Computed properties of Ir5Ge2Si3 (P4/mmm)

Ir5Ge2Si3 was derived from Co5Ge2Si3 (P4/mmm; itself made from CoSi by substitution) by replacing Co by Ir.

The geometry is from PBEsol (420 eV cutoff) under symmetry constraints. Values from the machine-learned potential SevenNet-0 and r2SCAN follow a separate relaxation.

Computing times, on virtual CPUs of a shared Intel Xeon (Granite Rapids) server
Method | k-points | One run
PBEsol | 12×12×2 | 98 s on 1 CPU
r2SCAN | 12×12×2 | 2.6 min on 1 CPU
SevenNet-0 | n/a | under 1 s on 1 CPU
One run is the wall time to compute the 10-atom cell from scratch, at fixed geometry with those k-points, plus any analysis of its bands, orbitals and charges, which differs between methods.

A machine-learned potential finds that this structure, once disturbed, distorts and gains at least 193 meV per atom. The density of states is a broadened average over interpolated bands, and can be 20% or more from the value at the Fermi level itself.

The crystal is tetragonal (P4/mmm). Its primitive cell in extended XYZ format, in Å:
10
Lattice="2.8527 0 0 0 2.8527 0 0 0 16.7991" pbc="T T T"
Si 1.426 1.426 0
Si 1.426 1.426 3.29
Si 1.426 1.426 13.509
Ir 0 0 15.148
Ir 0 0 1.651
Ir 0 0 4.747
Ir 0 0 8.4
Ir 0 0 12.052
Ge 1.426 1.426 6.677
Ge 1.426 1.426 10.122

Property | PBEsol | SevenNet-0 | r2SCAN
Formation energy (eV/atom) | −0.270 | −0.390 | −0.173
Volume per atom (Å³) | 13.67 | 14.69 | 13.76
Density of states at E_F (states/eV per atom) | 0.45 | n/a | 0.42
Highest phonon at Γ (cm⁻¹) | 430 | 409 | n/a

It has no band gap in PBEsol. With 16×16×3 k-points in place of 12×12×2, PBEsol gives a density of states at E_F of 0.49 states/eV per atom.

At 0 K, PBEsol finds it unstable, with imaginary vibration at the zone centre (down to 37i cm⁻¹).